Relaxed structures: IrPtO4

The amount of Cl in strained IrPtO4 was varied, by putting it in place of one O atom (next to 3 Pt) in cells of 24 and 6 atoms. In each cell the atoms and the lattice normal to the strained plane relaxed.

IrPtO4 (P-3m1), under -1.6% of biaxial strain in the (0001) plane, relaxed in PBE+D3(BJ) (VASP):
{"group": "P-3m1", "cell": {"a": 3.094, "c": 8.518}, "sites": [["Ir", "1b", 0, 0, 0.5], ["O", "2d", "1/3", "2/3", 0.3905], ["O", "2d", "1/3", "2/3", 0.8858], ["Pt", "1a", 0, 0, 0]]}

Cl substituting for O (next to 3 Pt) in IrPtO4 (P-3m1), under -1.6% of biaxial strain in the (0001) plane, 6.25% Cl, relaxed in PBE+D3(BJ) (VASP):
{"group": "P3m1", "cell": {"a": 6.188, "c": 8.947}, "sites": [["Cl", "1a", 0, 0, 0.1612], ["Ir", "1c", "2/3", "1/3", 0.5103], ["Ir", "3d", 0.1697, 0.3395, 0.5097], ["O", "1a", 0, 0, 0.6057], ["O", "1b", "1/3", "2/3", 0.3945], ["O", "1b", "1/3", "2/3", 0.8671], ["O", "3d", 0.0001, 0.5, 0.0943], ["O", "3d", 0.333, 0.1665, 0.877], ["O", "3d", 0.3331, 0.1665, 0.4073], ["O", "3d", 0.5005, 0.0009, 0.6184], ["Pt", "1c", "2/3", "1/3", 0.9854], ["Pt", "3d", 0.1676, 0.3352, 0.9853]]}

Cl substituting for O (next to 3 Pt) in IrPtO4 (P-3m1), under -1.6% of biaxial strain in the (0001) plane, 25% Cl, relaxed in PBE+D3(BJ) (VASP) (doubtful):
6
Lattice="-3.0942 0 0 1.5471 -2.6797 0 0 0 9.5248" pbc="T T T"
Cl -1.547 -0.893 1.341
O 0 -1.786 3.96
Ir 0 0 4.919
O -1.547 -0.893 5.85
O 0 -1.786 8.115
Pt 0 0 9.152
